Relaxed structures: GaAlB4N6

One point defect at a time was put into GaAlB4N6: N vacancy (site 3 of 6); Al-on-Ga antisite. The perfect cell has 48 atoms. Its lattice was held, and the atoms relaxed.

A neutral N vacancy (site 3 of 6) in GaAlB4N6 (P3m1), 48-atom cell, spin-polarized, relaxed in PBE (VASP):
{"group": "P3m1", "cell": {"a": 5.538, "c": 13.812}, "sites": [["Al", "1b", "1/3", "2/3", 0.8337], ["Al", "3d", 0.3318, 0.1659, 0.8319], ["B", "1a", 0, 0, 0.0082], ["B", "1a", 0, 0, 0.661], ["B", "1b", "1/3", "2/3", 0.1591], ["B", "1b", "1/3", "2/3", 0.513], ["B", "3d", 0.0031, 0.5016, 0.6664], ["B", "3d", 0.3292, 0.1646, 0.1608], ["B", "3d", 0.4001, 0.2, 0.5165], ["B", "3d", 0.5, 0.0001, 0.0086], ["Ga", "1a", 0, 0, 0.3524], ["Ga", "3d", 0.501, 0.0019, 0.3305], ["N", "1a", 0, 0, 0.12], ["N", "1a", 0, 0, 0.7717], ["N", "1b", "1/3", "2/3", 0.2684], ["N", "1b", "1/3", "2/3", 0.6257], ["N", "1b", "1/3", "2/3", 0.9696], ["N", "3d", 0.0005, 0.5003, 0.1206], ["N", "3d", 0.001, 0.5005, 0.7754], ["N", "3d", 0.323, 0.1615, 0.2698], ["N", "3d", 0.3329, 0.1665, 0.9688], ["N", "3d", 0.3365, 0.1683, 0.6241], ["N", "3d", 0.5006, 0.0012, 0.4739]]}

A neutral Al-on-Ga antisite in GaAlB4N6 (P3m1), 48-atom cell, relaxed in PBE (VASP):
{"group": "P3m1", "cell": {"a": 5.538, "c": 13.812}, "sites": [["Al", "1b", "1/3", "2/3", 0.331], ["Al", "1c", "2/3", "1/3", 0.8323], ["Al", "3d", 0.1667, 0.3333, 0.8322], ["B", "1b", "1/3", "2/3", 0.0084], ["B", "1b", "1/3", "2/3", 0.665], ["B", "1c", "2/3", "1/3", 0.1603], ["B", "1c", "2/3", "1/3", 0.5132], ["B", "3d", 0.1665, 0.333, 0.1606], ["B", "3d", 0.1671, 0.3341, 0.5124], ["B", "3d", 0.333, 0.1665, 0.0085], ["B", "3d", 0.3335, 0.1668, 0.6651], ["Ga", "3d", 0.3333, 0.1666, 0.3346], ["N", "1b", "1/3", "2/3", 0.121], ["N", "1b", "1/3", "2/3", 0.4717], ["N", "1b", "1/3", "2/3", 0.7754], ["N", "1c", "2/3", "1/3", 0.2696], ["N", "1c", "2/3", "1/3", 0.6259], ["N", "1c", "2/3", "1/3", 0.9699], ["N", "3d", 0.1666, 0.3332, 0.9698], ["N", "3d", 0.1671, 0.3341, 0.6255], ["N", "3d", 0.1697, 0.3393, 0.2709], ["N", "3d", 0.3328, 0.1664, 0.1215], ["N", "3d", 0.3333, 0.1667, 0.7754], ["N", "3d", 0.3335, 0.1667, 0.4756]]}
